Crystal record: Sm2Cr3Ge5 (C2/c)

The starting structure is that of Lu2Co3Si5 (C2/c), with Lu replaced by Sm, Co replaced by Cr, and Si replaced by Ge.

Method
VASP relaxed the atoms and the lattice in PBE, with PBE PAW potentials (Cr_pv, Ge_d, Sm_3), a 520 eV cutoff, Gaussian smearing of 0.1 eV and 5×5×5 k-points along the computed cell's own vectors. The spins are collinear and spin–orbit coupling is left out, so no moment has an orbital part. An atom's moment is the part within a sphere round it, so the atoms' moments needn't add up to the cell's. In a test, such moments on V to Ni lay typically 0.2 to 0.4 μB from measured ordered moments. In a test, a search of spin orders like the one below ended with antiparallel spins for three in four known antiferromagnets, and with parallel ones for seven in eight ferromagnets.

Computing times, on virtual CPUs of a shared Intel Xeon server
Method | k-points | Work | Runs | Total CPU time
PBE (VASP) | 5×5×5 | 1 cell of 20 atoms, relaxed | 8 | 17 h
A total includes any relaxation, mostly from another method's geometry, and further runs for band edges, spin states, other properties or references, whose cells and meshes can differ.

The relaxed crystal lies within 0.1 Å of the higher symmetry Ibam. In a test of crystals so near a higher symmetry, about one in twenty had stopped over 1 meV per atom short of its minimum. The 4f electrons of Sm are frozen in the core, as in Sm³⁺, so no computed moment includes theirs. By Hund's rules the free ion has 0.71 μB, from spin and orbit together, and a crystal's field can lower that. The PBE formation energy is against the pure elements, each relaxed by the same method, and has no fitted corrections. In a test on known compounds, such values lay typically 0.05 eV per atom from measured enthalpies, and over 0.18 in one case of ten. It doesn't show whether the crystal is stable against other compounds.

Structure
The crystal is monoclinic (C2/c). Its 20-atom cell in JSON:
{"lattice_angstrom": [[5.7674, -6.3487, -0.0439], [5.7711, 6.3521, -0.0503], [-2.8494, -0.0034, 5.0231]], "species": ["Cr", "Cr", "Cr", "Cr", "Cr", "Cr", "Ge", "Ge", "Ge", "Ge", "Ge", "Ge", "Ge", "Ge", "Ge", "Ge", "Sm", "Sm", "Sm", "Sm"], "fractional": [[0.0008, 0.0008, 0.2508], [0.2719, 0.5668, 0.421], [0.5668, 0.2719, 0.9177], [0.7281, 0.4332, 0.579], [0.9992, 0.9992, 0.7492], [0.4332, 0.7281, 0.0823], [0.2059, 0.7905, 0.7503], [0.7941, 0.2095, 0.2497], [0.5014, 0.5014, 0.7514], [0.4986, 0.4986, 0.2486], [0.7905, 0.2059, 0.746], [0.2095, 0.7941, 0.254], [0.9073, 0.7238, 0.8208], [0.7238, 0.9073, 0.3102], [0.0927, 0.2762, 0.1792], [0.2762, 0.0927, 0.6898], [0.3999, 0.1253, 0.2647], [0.8747, 0.6001, 0.2395], [0.6001, 0.8747, 0.7353], [0.1253, 0.3999, 0.7605]]}

Spin moments in μB, without the 4f electrons of Sm, in the same order of atoms:
PBE: 2.43 2.08 2.08 −2.08 −2.43 −2.08 0.03 −0.03 0.00 0.00 0.03 −0.03 0.04 0.04 −0.04 −0.04 −0.02 0.02 0.02 −0.02

Results
Net spin moment of the 20-atom cell, without the 4f electrons of Sm: PBE gives 0.00 μB
Formation energy: PBE gives −0.325 eV/atom
Volume: PBE gives 18.32 Å³ per atom

In PBE the state given has antiparallel spins that cancel, and no gap or one of under 0.1 eV. Its spins started with sizes of 3 μB on Cr. The crystal was first relaxed from a start with parallel spins, and two other patterns of signs were then tried at that geometry. The lower lay 20 meV per atom of Cr below the first state, so it was relaxed in its turn and is the one given. The first had parallel spins, with a net moment of 11.89 μB for this cell. An order that wasn't tried may lie lower. The relaxation kept the symmetry of the atoms and their starting spins. Any distortions of under 0.02 Å were then averaged out.